Relaxed structures: MgZnSSe

Films of MgZnSSe with (11-20) faces were cut to different thicknesses. Each has the bulk's composition, and bare surfaces. Indices refer to the conventional cell of the ordered crystal (P3m1). The in-plane lattice was held at the bulk's, and all atoms relaxed.

MgZnSSe (P3m1), relaxed in r2SCAN (VASP):
{"group": "P3m1", "cell": {"a": 3.998, "c": 13.116}, "sites": [["Mg", "1a", 0, 0, 0.255], ["Mg", "1c", "2/3", "1/3", 0.9841], ["S", "1b", "1/3", "2/3", 0.9246], ["S", "1c", "2/3", "1/3", 0.6934], ["Se", "1a", 0, 0, 0.4513], ["Se", "1c", "2/3", "1/3", 0.1798], ["Zn", "1b", "1/3", "2/3", 0.7464], ["Zn", "1c", "2/3", "1/3", 0.5155]]}

The (11-20) surface of MgZnSSe (P3m1), 4.0 Å film, relaxed in r2SCAN (VASP):
16
Lattice="13.1163 0 0 0 6.925 0 0 0 14.991" pbc="T T F"
Se 10.803 1.224 6.171
Se 7.374 5.753 6.336
S 4.174 1.117 6.475
S 1.114 3.456 6.453
Mg 0.023 1.452 7.023
Zn 6.305 0.81 7.147
Zn 3.187 3.017 7.22
Mg 9.65 6.253 7.272
Mg 9.65 2.791 7.719
Zn 6.305 4.273 7.844
Zn 3.187 6.48 7.771
Mg 0.023 4.915 7.968
S 4.174 4.579 8.516
S 1.114 6.919 8.538
Se 7.374 2.29 8.655
Se 10.803 4.687 8.82

The (11-20) surface of MgZnSSe (P3m1), 4.0 Å film, relaxed in PBEsol (VASP):
16
Lattice="13.1045 0 0 0 6.8971 0 0 0 14.991" pbc="T T F"
Se 10.799 1.213 6.145
Se 7.372 5.723 6.343
S 1.125 3.433 6.425
S 4.166 1.107 6.469
Zn 6.292 0.803 7.144
Mg 0.021 1.443 7.051
Zn 3.184 3.005 7.222
Mg 9.63 6.263 7.332
Mg 9.63 2.814 7.659
Zn 6.292 4.251 7.847
Zn 3.184 6.453 7.769
Mg 0.021 4.892 7.94
S 4.166 4.556 8.522
Se 7.372 2.275 8.648
S 1.125 6.882 8.566
Se 10.799 4.661 8.846

The (11-20) surface of MgZnSSe (P3m1), 6.0 Å film, relaxed in r2SCAN (VASP):
24
Lattice="13.1163 0 0 0 6.925 0 0 0 16.982" pbc="T T F"
Se 10.726 1.302 6.225
Se 7.213 5.655 6.344
S 1.065 3.551 6.432
S 4.046 1.087 6.508
Mg 0.048 1.428 6.724
Mg 9.661 6.049 6.717
Zn 6.246 0.823 6.905
Zn 3.196 3.125 6.993
Zn 3.36 0.018 8.491
S 0.994 0.056 8.491
Mg 9.959 2.247 8.491
Se 7.343 2.298 8.491
Mg 0.33 4.631 8.491
S 4.143 4.635 8.491
Zn 6.537 4.667 8.491
Se 10.817 4.657 8.491
Zn 3.196 3.125 9.989
Zn 6.246 0.823 10.077
Mg 0.048 1.428 10.258
Mg 9.661 6.049 10.265
S 4.046 1.087 10.474
S 1.065 3.551 10.55
Se 7.213 5.655 10.638
Se 10.726 1.302 10.757

The (11-20) surface of MgZnSSe (P3m1), 6.0 Å film, relaxed in PBEsol (VASP):
24
Lattice="13.1045 0 0 0 6.8971 0 0 0 16.982" pbc="T T F"
Se 10.705 1.335 6.205
Se 7.191 5.617 6.345
S 1.081 3.539 6.415
S 4.041 1.063 6.51
Mg 0.042 1.425 6.738
Mg 9.638 6.055 6.738
Zn 6.233 0.803 6.935
Zn 3.192 3.09 7.013
Zn 3.364 0.017 8.491
S 1.009 0.051 8.491
Mg 9.96 2.249 8.491
Se 7.336 2.291 8.491
Mg 0.36 4.595 8.491
S 4.138 4.611 8.491
Zn 6.523 4.646 8.491
Se 10.831 4.658 8.491
Zn 6.233 0.803 10.047
Zn 3.192 3.09 9.969
Mg 0.042 1.425 10.244
Mg 9.638 6.055 10.244
S 4.041 1.063 10.472
S 1.081 3.539 10.567
Se 7.191 5.617 10.637
Se 10.705 1.335 10.777

The (11-20) surface of MgZnSSe (P3m1), 8.0 Å film, relaxed in r2SCAN (VASP):
32
Lattice="13.1163 0 0 0 6.925 0 0 0 18.973" pbc="T T F"
Se 10.724 1.272 6.123
Se 7.183 5.682 6.305
S 1.071 3.507 6.42
S 4.047 1.1 6.537
Mg 0.008 1.422 6.798
Mg 9.605 6.095 6.805
Zn 6.227 0.814 7.003
Zn 3.166 3.097 7.114
Mg 9.907 2.303 8.287
Mg 0.272 4.639 8.378
Zn 6.472 4.621 8.365
Zn 3.35 6.912 8.44
S 0.995 0.036 8.518
Se 7.323 2.3 8.536
Se 10.795 4.672 8.507
S 4.111 4.621 8.564
S 4.111 1.158 10.409
Se 7.323 5.763 10.437
Se 10.795 1.21 10.466
Zn 3.35 3.449 10.533
S 0.995 3.499 10.455
Mg 0.272 1.176 10.595
Zn 6.472 1.158 10.608
Mg 9.907 5.766 10.686
Zn 3.166 6.56 11.859
Zn 6.227 4.277 11.97
Mg 9.605 2.632 12.168
Mg 0.008 4.884 12.175
S 4.047 4.562 12.436
S 1.071 0.044 12.553
Se 7.183 2.219 12.668
Se 10.724 4.734 12.85

The (11-20) surface of MgZnSSe (P3m1), 8.0 Å film, relaxed in PBEsol (VASP):
32
Lattice="13.1045 0 0 0 6.8971 0 0 0 18.973" pbc="T T F"
Se 10.703 1.286 6.099
Se 7.164 5.654 6.309
S 1.083 3.484 6.4
S 4.041 1.084 6.546
Mg 13.098 1.416 6.831
Mg 9.58 6.098 6.854
Zn 6.213 0.804 7.029
Zn 3.157 3.071 7.138
Mg 9.897 2.306 8.273
Mg 0.296 4.603 8.37
Zn 6.457 4.613 8.371
Zn 3.358 6.875 8.446
S 1.015 0.024 8.527
Se 7.308 2.3 8.547
Se 10.805 4.664 8.53
S 4.108 4.596 8.571
S 4.108 1.147 10.402
Se 10.805 1.215 10.443
S 1.015 3.473 10.446
Se 7.308 5.749 10.426
Zn 3.358 3.427 10.527
Mg 0.296 1.155 10.603
Zn 6.457 1.164 10.602
Mg 9.897 5.754 10.7
Zn 3.157 6.52 11.835
Zn 6.213 4.253 11.944
Mg 9.58 2.649 12.119
Mg 13.098 4.864 12.142
S 4.041 4.532 12.427
S 1.083 0.036 12.573
Se 7.164 2.206 12.664
Se 10.703 4.735 12.874

The (11-20) surface of MgZnSSe (P3m1), 10.0 Å film, relaxed in r2SCAN (VASP):
40
Lattice="13.1163 0 0 0 6.925 0 0 0 20.964" pbc="T T F"
Se 10.708 1.282 6.107
Se 7.154 5.673 6.314
S 1.061 3.511 6.428
S 4.018 1.094 6.583
Mg 9.594 6.084 6.704
Mg 0.001 1.416 6.757
Zn 6.208 0.814 6.98
Zn 3.151 3.106 7.125
Mg 9.891 2.279 8.301
Mg 0.273 4.622 8.412
Zn 6.463 4.647 8.412
Se 10.796 4.647 8.377
S 0.984 0.022 8.476
Se 7.307 2.318 8.489
Zn 3.336 6.921 8.511
S 4.104 4.633 8.572
S 4.079 1.147 10.482
Zn 6.436 1.149 10.482
Mg 0.222 1.172 10.482
Se 10.763 1.211 10.482
Zn 3.371 3.45 10.482
S 1.01 3.491 10.482
Mg 9.878 5.748 10.482
Se 7.286 5.757 10.482
S 4.104 4.633 12.392
S 0.984 0.022 12.488
Se 7.307 2.318 12.475
Zn 3.336 6.921 12.453
Mg 0.273 4.622 12.552
Zn 6.463 4.647 12.552
Se 10.796 4.647 12.587
Mg 9.891 2.279 12.663
Zn 3.151 3.106 13.839
Zn 6.208 0.814 13.984
Mg 0.001 1.416 14.207
Mg 9.594 6.084 14.26
S 4.018 1.094 14.381
S 1.061 3.511 14.536
Se 7.154 5.673 14.65
Se 10.708 1.282 14.857

The (11-20) surface of MgZnSSe (P3m1), 10.0 Å film, relaxed in PBEsol (VASP):
40
Lattice="13.1045 0 0 0 6.8971 0 0 0 20.964" pbc="T T F"
Se 10.684 1.303 6.09
Se 7.124 5.638 6.326
S 1.073 3.497 6.417
S 4.008 1.082 6.594
Mg 9.561 6.087 6.74
Mg 13.091 1.416 6.784
Zn 6.186 0.799 7.013
Zn 3.142 3.083 7.157
Mg 9.883 2.278 8.301
Mg 0.298 4.593 8.414
Zn 6.448 4.624 8.425
Se 10.806 4.639 8.377
S 1.005 0.017 8.479
Se 7.295 2.309 8.5
Zn 3.346 6.895 8.523
S 4.099 4.614 8.585
S 4.085 1.138 10.482
Zn 6.434 1.145 10.482
Mg 0.233 1.155 10.482
Se 10.761 1.214 10.482
Zn 3.378 3.425 10.482
S 1.03 3.467 10.482
Se 7.27 5.73 10.482
Mg 9.868 5.722 10.482
S 4.099 4.614 12.379
Zn 3.346 6.895 12.441
S 1.005 0.017 12.485
Se 7.295 2.309 12.465
Zn 6.448 4.624 12.539
Mg 0.298 4.593 12.55
Se 10.806 4.639 12.587
Mg 9.883 2.278 12.663
Zn 3.142 3.083 13.807
Zn 6.186 0.799 13.951
Mg 13.091 1.416 14.18
Mg 9.561 6.087 14.224
S 4.008 1.082 14.37
S 1.073 3.497 14.547
Se 7.124 5.638 14.638
Se 10.684 1.303 14.874
